Relaxed structures: InGa2Sb3

One point defect at a time was put into InGa2Sb3: Ga vacancy; Sb vacancy (next to 4 Ga). The perfect cell has 30 atoms. Its lattice was held, and the atoms relaxed.

A neutral Ga vacancy in InGa2Sb3 (I-4m2), 30-atom cell, relaxed in PBEsol (VASP):
29
Lattice="-4.4207 -8.8413 0 8.8413 -4.4207 0 6.631 2.2103 9.3762" pbc="T T T"
In 0.119 -8.859 0.075
In 4.261 -8.819 0.072
In 4.581 -4.443 0.072
In 8.722 -4.403 0.075
Sb -2.21 -8.841 1.701
Sb 6.603 -8.814 1.685
Sb 2.238 -4.448 1.685
Sb 2.2 -9.176 2.011
Sb 6.641 -4.086 2.011
Ga 2.207 -6.721 3.12
Ga 6.634 -6.541 3.12
Ga 6.558 -11.034 3.219
Ga 2.284 -2.228 3.219
Sb 4.665 -2.234 4.478
Sb 8.597 -2.186 4.478
Sb -0.013 -6.635 4.675
Sb 4.421 -6.631 4.682
Sb 8.854 -6.627 4.675
Ga 4.407 -8.895 6.133
Ga 4.435 -4.367 6.133
Ga 8.841 -4.338 6.102
Ga 4.421 -0.083 6.102
Ga 8.841 -8.841 6.196
Sb 11.052 -4.421 7.648
Sb 6.621 -8.866 7.685
Sb 11.061 -8.817 7.685
Sb 6.656 -4.456 7.654
Sb 6.606 0.035 7.654
In 6.631 -2.21 9.343

A neutral Sb vacancy (next to 4 Ga) in InGa2Sb3 (I-4m2), 30-atom cell, relaxed in PBEsol (VASP):
29
Lattice="-4.4207 -8.8413 0 8.8413 -4.4207 0 6.631 2.2103 9.3762" pbc="T T T"
In 4.288 -8.967 0.037
In 0.1 -4.285 0.037
In -0.003 -8.808 0.067
In 4.391 -4.444 0.067
Sb 6.615 -8.836 1.649
Sb 6.66 -4.353 1.728
Sb 2.149 -0.057 1.728
Sb 2.129 -9.007 1.931
Sb 2.26 -4.244 1.931
Ga 6.589 -11.04 3.124
Ga 6.64 -6.632 3.124
Ga 2.194 -6.626 3.2
Ga 6.289 -2.441 3.657
Ga 2.52 -1.969 3.657
Sb -0.065 -6.691 4.693
Sb 4.453 -6.561 4.693
Sb 8.844 -6.627 4.718
Sb 8.806 -2.204 4.718
Ga 4.703 -4.038 5.762
Ga 4.106 -0.373 5.762
Ga 8.848 -8.863 6.223
Ga 4.382 -8.809 6.223
Ga 8.825 -4.416 6.263
Sb 2.399 -4.363 7.456
Sb 6.41 -0.047 7.456
Sb 6.615 -8.836 7.72
Sb 11.035 -4.489 7.713
Sb 6.616 -4.342 7.713
In 2.194 -6.626 9.213
